Relaxed structures: Ru2AlSi

In Ru2AlSi, one Ru atom in 16 was replaced by Fe or Pt. All runs used one cell of 32 atoms, in which the atoms and the lattice relaxed.

Ru2AlSi (P4/mmm), relaxed in r2SCAN+rVV10:
{"group": "P4/mmm", "cell": {"a": 2.928, "c": 5.896}, "sites": [["Al", "1c", 0.5, 0.5, 0], ["Ru", "2g", 0, 0, 0.2626], ["Si", "1d", 0.5, 0.5, 0.5]]}

Fe substituting for Ru in Ru2AlSi (P4/mmm), 1 in 16, relaxed in r2SCAN:
{"group": "I4mm", "cell": {"a": 8.275, "c": 11.785}, "sites": [["Al", "8d", 0, 0.2466, 0.0018], ["Al", "8d", 0, 0.2506, 0.4998], ["Fe", "2a", 0, 0, 0.1331], ["Ru", "2a", 0, 0, 0.3664], ["Ru", "2a", 0, 0, 0.6316], ["Ru", "2a", 0, 0, 0.8695], ["Ru", "4b", 0, 0.5, 0.1312], ["Ru", "4b", 0, 0.5, 0.3684], ["Ru", "8c", 0.2484, 0.2484, 0.1313], ["Ru", "8c", 0.25, 0.25, 0.8688], ["Si", "8d", 0, 0.246, 0.248], ["Si", "8d", 0, 0.2506, 0.7504]]}

Fe substituting for Ru in Ru2AlSi (P4/mmm), 1 in 16, relaxed in PBEsol:
{"group": "I4mm", "cell": {"a": 8.261, "c": 11.772}, "sites": [["Al", "8d", 0, 0.2467, 0.0017], ["Al", "8d", 0, 0.2505, 0.4997], ["Fe", "2a", 0, 0, 0.134], ["Ru", "2a", 0, 0, 0.3666], ["Ru", "2a", 0, 0, 0.6318], ["Ru", "2a", 0, 0, 0.8692], ["Ru", "4b", 0, 0.5, 0.1311], ["Ru", "4b", 0, 0.5, 0.3684], ["Ru", "8c", 0.2486, 0.2486, 0.1311], ["Ru", "8c", 0.2499, 0.2499, 0.8688], ["Si", "8d", 0, 0.2466, 0.2482], ["Si", "8d", 0, 0.2508, 0.7503]]}

Fe substituting for Ru in Ru2AlSi (P4/mmm), 1 in 16, relaxed in r2SCAN+rVV10:
{"group": "I4mm", "cell": {"a": 8.26, "c": 11.76}, "sites": [["Al", "8d", 0, 0.2466, 0.0018], ["Al", "8d", 0, 0.2505, 0.4998], ["Fe", "2a", 0, 0, 0.1331], ["Ru", "2a", 0, 0, 0.3666], ["Ru", "2a", 0, 0, 0.6315], ["Ru", "2a", 0, 0, 0.8695], ["Ru", "4b", 0, 0.5, 0.1311], ["Ru", "4b", 0, 0.5, 0.3685], ["Ru", "8c", 0.2485, 0.2485, 0.1312], ["Ru", "8c", 0.25, 0.25, 0.8689], ["Si", "8d", 0, 0.246, 0.248], ["Si", "8d", 0, 0.2506, 0.7504]]}

Fe substituting for Ru in Ru2AlSi (P4/mmm), 1 in 16, relaxed in HSE06:
{"group": "I4mm", "cell": {"a": 8.246, "c": 11.738}, "sites": [["Al", "8d", 0, 0.2466, 0.0017], ["Al", "8d", 0, 0.2508, 0.4997], ["Fe", "2a", 0, 0, 0.1317], ["Ru", "2a", 0, 0, 0.365], ["Ru", "2a", 0, 0, 0.6314], ["Ru", "2a", 0, 0, 0.869], ["Ru", "4b", 0, 0.5, 0.131], ["Ru", "4b", 0, 0.5, 0.3683], ["Ru", "8c", 0.2481, 0.2481, 0.1319], ["Ru", "8c", 0.2499, 0.2499, 0.3692], ["Si", "8d", 0, 0.2466, 0.248], ["Si", "8d", 0, 0.2512, 0.7508]]}

Pt substituting for Ru in Ru2AlSi (P4/mmm), 1 in 16, relaxed in r2SCAN:
{"group": "I4mm", "cell": {"a": 8.311, "c": 11.834}, "sites": [["Al", "8d", 0, 0.2487, 0.5005], ["Al", "8d", 0, 0.2549, 0.9974], ["Pt", "2a", 0, 0, 0.1216], ["Ru", "2a", 0, 0, 0.3594], ["Ru", "2a", 0, 0, 0.63], ["Ru", "2a", 0, 0, 0.8673], ["Ru", "4b", 0, 0.5, 0.1312], ["Ru", "4b", 0, 0.5, 0.37], ["Ru", "8c", 0.2471, 0.2471, 0.1326], ["Ru", "8c", 0.25, 0.25, 0.37], ["Si", "8d", 0, 0.2503, 0.7501], ["Si", "8d", 0, 0.2591, 0.2541]]}

Pt substituting for Ru in Ru2AlSi (P4/mmm), 1 in 16, relaxed in PBEsol:
{"group": "I4mm", "cell": {"a": 8.295, "c": 11.824}, "sites": [["Al", "8d", 0, 0.2487, 0.5005], ["Al", "8d", 0, 0.2549, 0.9975], ["Pt", "2a", 0, 0, 0.1213], ["Ru", "2a", 0, 0, 0.3592], ["Ru", "2a", 0, 0, 0.6297], ["Ru", "2a", 0, 0, 0.8669], ["Ru", "4b", 0, 0.5, 0.1306], ["Ru", "4b", 0, 0.5, 0.3693], ["Ru", "8c", 0.247, 0.247, 0.1331], ["Ru", "8c", 0.2499, 0.2499, 0.3706], ["Si", "8d", 0, 0.2502, 0.7501], ["Si", "8d", 0, 0.2585, 0.2539]]}

Pt substituting for Ru in Ru2AlSi (P4/mmm), 1 in 16, relaxed in r2SCAN+rVV10:
{"group": "I4mm", "cell": {"a": 8.295, "c": 11.809}, "sites": [["Al", "8d", 0, 0.2487, 0.5005], ["Al", "8d", 0, 0.2548, 0.9975], ["Pt", "2a", 0, 0, 0.1219], ["Ru", "2a", 0, 0, 0.3598], ["Ru", "2a", 0, 0, 0.6301], ["Ru", "2a", 0, 0, 0.8676], ["Ru", "4b", 0, 0.5, 0.1311], ["Ru", "4b", 0, 0.5, 0.3701], ["Ru", "8c", 0.247, 0.247, 0.1325], ["Ru", "8c", 0.25, 0.25, 0.3701], ["Si", "8d", 0, 0.2503, 0.7501], ["Si", "8d", 0, 0.2589, 0.254]]}

Pt substituting for Ru in Ru2AlSi (P4/mmm), 1 in 16, relaxed in HSE06:
{"group": "I4mm", "cell": {"a": 8.279, "c": 11.785}, "sites": [["Al", "8d", 0, 0.2489, 0.5005], ["Al", "8d", 0, 0.2555, 0.9972], ["Pt", "2a", 0, 0, 0.1221], ["Ru", "2a", 0, 0, 0.3597], ["Ru", "2a", 0, 0, 0.6303], ["Ru", "2a", 0, 0, 0.8677], ["Ru", "4b", 0, 0.5, 0.132], ["Ru", "4b", 0, 0.5, 0.3703], ["Ru", "8c", 0.2469, 0.2469, 0.1323], ["Ru", "8c", 0.25, 0.25, 0.3694], ["Si", "8d", 0, 0.25, 0.7501], ["Si", "8d", 0, 0.2593, 0.2544]]}
